Monoclinic Zn3Ag5 from first principles

This crystal was modelled from Au3Ag5 (Pm; itself made from Ag by substitution) by replacing Au by Zn.

How was it computed?
VASP relaxed the cell in PBEsol, with PBE PAW potentials (Zn, Ag), a 450 eV cutoff, Gaussian smearing of 0.1 eV. A copy was also relaxed with the machine-learned potential SevenNet-0.

Computing times, on virtual CPUs of a shared server
Method | k-points | One run
PBEsol (VASP) | 6×14×6 | 2.9 min on 4 CPUs
SevenNet-0 | n/a | under 1 s on 1 CPU
One run is the wall time to compute the 8-atom cell from scratch, at fixed geometry with those k-points, plus any analysis of its bands, orbitals and charges, which differs between methods.

The density of states is a broadened average over interpolated bands, and can be 20% or more from the value at the Fermi level itself.

Where are the atoms?
The crystal is monoclinic (Pm). Its primitive cell in JSON:
{"lattice_angstrom": [[-0.2956, 0.0, 6.7332], [0.0, -2.8634, 0.0], [6.4713, 0.0, 0.0514]], "species": ["Ag", "Ag", "Ag", "Ag", "Ag", "Zn", "Zn", "Zn"], "fractional": [[0.5381, 0.5, 0.7171], [0.2884, 0.0, 0.9848], [0.2141, 0.0, 0.522], [0.96, 0.5, 0.795], [0.7882, 0.0, 0.4465], [0.7086, 0.0, 0.0337], [0.472, 0.5, 0.2916], [0.0306, 0.5, 0.2093]]}

What does the calculation predict?
Property | Method and value
Formation energy (eV/atom) | PBEsol gives −0.044, SevenNet-0 gives −0.045
Volume per atom (Å³) | PBEsol gives 15.60, SevenNet-0 gives 16.93
Bulk modulus (GPa) | SevenNet-0 gives 83
Density of states at E_F (states/eV per atom) | PBEsol gives 0.28

It has no band gap in PBEsol.

What is known of its stability?
At 0 K, SevenNet-0 finds no imaginary vibration in a supercell of 16 atoms.